Relaxed structures: Cu5Sn

In Cu5Sn, one Sn atom in 4 was replaced by Zn or Cd. All runs used one cell of 24 atoms, in which the atoms and the lattice relaxed.

Cu5Sn (F-43m), relaxed in HSE06 (our DFT code):
{"group": "F-43m", "cell": {"a": 6.938}, "sites": [["Cu", "4a", 0, 0, 0], ["Cu", "16e", 0.1255, 0.1255, 0.3745], ["Sn", "4d", 0.25, 0.25, 0.75]]}

Cu5Sn (F-43m), relaxed in HISS (our DFT code):
{"group": "F-43m", "cell": {"a": 6.922}, "sites": [["Cu", "4a", 0, 0, 0], ["Cu", "16e", 0.1255, 0.1255, 0.3745], ["Sn", "4d", 0.25, 0.25, 0.75]]}

Zn substituting for Sn in Cu5Sn (F-43m), 1 in 4, relaxed in r2SCAN (our DFT code):
{"group": "P-43m", "cell": {"a": 6.819}, "sites": [["Cu", "4e", 0.1248, 0.1248, 0.1248], ["Cu", "4e", 0.2654, 0.2654, 0.7346], ["Cu", "12i", 0.1276, 0.377, 0.377], ["Sn", "3d", 0, 0, 0.5], ["Zn", "1b", 0.5, 0.5, 0.5]]}

Zn substituting for Sn in Cu5Sn (F-43m), 1 in 4, relaxed in PBEsol (Quantum ESPRESSO):
{"group": "P-43m", "cell": {"a": 6.795}, "sites": [["Cu", "4e", 0.1249, 0.1249, 0.1249], ["Cu", "4e", 0.2635, 0.2635, 0.7365], ["Cu", "12i", 0.1277, 0.377, 0.377], ["Sn", "3d", 0, 0, 0.5], ["Zn", "1b", 0.5, 0.5, 0.5]]}

Zn substituting for Sn in Cu5Sn (F-43m), 1 in 4, relaxed in HSE06 (our DFT code):
{"group": "P-43m", "cell": {"a": 6.914}, "sites": [["Cu", "4e", 0.1249, 0.1249, 0.1249], ["Cu", "4e", 0.263, 0.263, 0.737], ["Cu", "12i", 0.1269, 0.3766, 0.3766], ["Sn", "3d", 0, 0, 0.5], ["Zn", "1b", 0.5, 0.5, 0.5]]}

Zn substituting for Sn in Cu5Sn (F-43m), 1 in 4, relaxed in HISS (our DFT code):
{"group": "P-43m", "cell": {"a": 6.899}, "sites": [["Cu", "4e", 0.1249, 0.1249, 0.1249], ["Cu", "4e", 0.2617, 0.2617, 0.7383], ["Cu", "12i", 0.1265, 0.3764, 0.3764], ["Sn", "3d", 0, 0, 0.5], ["Zn", "1b", 0.5, 0.5, 0.5]]}

Cd substituting for Sn in Cu5Sn (F-43m), 1 in 4, relaxed in r2SCAN (our DFT code):
{"group": "P-43m", "cell": {"a": 6.846}, "sites": [["Cd", "1b", 0.5, 0.5, 0.5], ["Cu", "4e", 0.1244, 0.1244, 0.1244], ["Cu", "4e", 0.2558, 0.2558, 0.7442], ["Cu", "12i", 0.1244, 0.3755, 0.3755], ["Sn", "3d", 0, 0, 0.5]]}

Cd substituting for Sn in Cu5Sn (F-43m), 1 in 4, relaxed in PBEsol (Quantum ESPRESSO):
{"group": "P-43m", "cell": {"a": 6.819}, "sites": [["Cd", "1b", 0.5, 0.5, 0.5], ["Cu", "4e", 0.1245, 0.1245, 0.1245], ["Cu", "4e", 0.2553, 0.2553, 0.7447], ["Cu", "12i", 0.1247, 0.3756, 0.3756], ["Sn", "3d", 0, 0, 0.5]]}

Cd substituting for Sn in Cu5Sn (F-43m), 1 in 4, relaxed in HSE06 (our DFT code):
{"group": "P-43m", "cell": {"a": 6.94}, "sites": [["Cd", "1b", 0.5, 0.5, 0.5], ["Cu", "4e", 0.1245, 0.1245, 0.1245], ["Cu", "4e", 0.2551, 0.2551, 0.7449], ["Cu", "12i", 0.124, 0.3752, 0.3752], ["Sn", "3d", 0, 0, 0.5]]}

Cd substituting for Sn in Cu5Sn (F-43m), 1 in 4, relaxed in HISS (our DFT code):
{"group": "P-43m", "cell": {"a": 6.925}, "sites": [["Cd", "1b", 0.5, 0.5, 0.5], ["Cu", "4e", 0.1245, 0.1245, 0.1245], ["Cu", "4e", 0.2547, 0.2547, 0.7453], ["Cu", "12i", 0.1237, 0.375, 0.375], ["Sn", "3d", 0, 0, 0.5]]}
